PtCu3Al6 (P3m1)

The starting structure is that of Cu2Al3 (P-3m1), with 1/4 of the Cu replaced by Pt in one ordered arrangement.

How was it computed?
The geometry is from r2SCAN (VASP, 500 eV cutoff) under symmetry constraints. Values from PBEsol (VASP) and the machine-learned potential PET-OMat-S follow a separate relaxation.

Computing times, on virtual CPUs of a shared Intel Xeon server
Method | k-points | One run
r2SCAN (VASP) | 9×9×3 | not given
r2SCAN (GPAW) | 9×9×3 | 1.8 min on 6 CPUs
PBEsol (VASP) | 9×9×3 | not given
SCAN (VASP) | 9×9×3 | not given
PET-OMat-S | n/a | under 1 s on 1 CPU
One run is the wall time to compute the 10-atom cell from scratch, at fixed geometry with those k-points, plus any analysis of its bands, orbitals and charges, which differs between methods.

The density of states is a broadened average over interpolated bands, and can be 20% or more from the value at the Fermi level itself.

Where are the atoms?
The crystal is trigonal (P3m1). Its primitive cell in extended XYZ format, in Å:
10
Lattice="4.1566 0 0 -2.0783 -3.5997 0 0 0 -10.0073" pbc="T T T"
Al 2.078 -1.2 -9.951
Al 0 -2.4 -8.226
Al 0 0 -6.739
Al 2.078 -1.2 -5.035
Al 0 -2.4 -3.246
Al 0 0 -1.796
Cu 0 -2.4 -5.758
Cu 0 -2.4 -0.829
Cu 0 0 -4.231
Pt 0 0 -9.23

What is known of its stability?
At 0 K, PET-OMat-S finds no imaginary vibration in a supercell of 40 atoms.

What does the calculation predict?
Formation energy (eV/atom): r2SCAN gives −0.428, PBEsol gives −0.387, PET-OMat-S gives −0.390
Volume per atom (Å³): r2SCAN gives 14.97, PBEsol gives 14.95, PET-OMat-S gives 15.31
Bulk modulus (GPa): PET-OMat-S gives 109
Density of states at E_F (states/eV per atom): r2SCAN gives 0.26, PBEsol gives 0.29

It has no band gap in r2SCAN.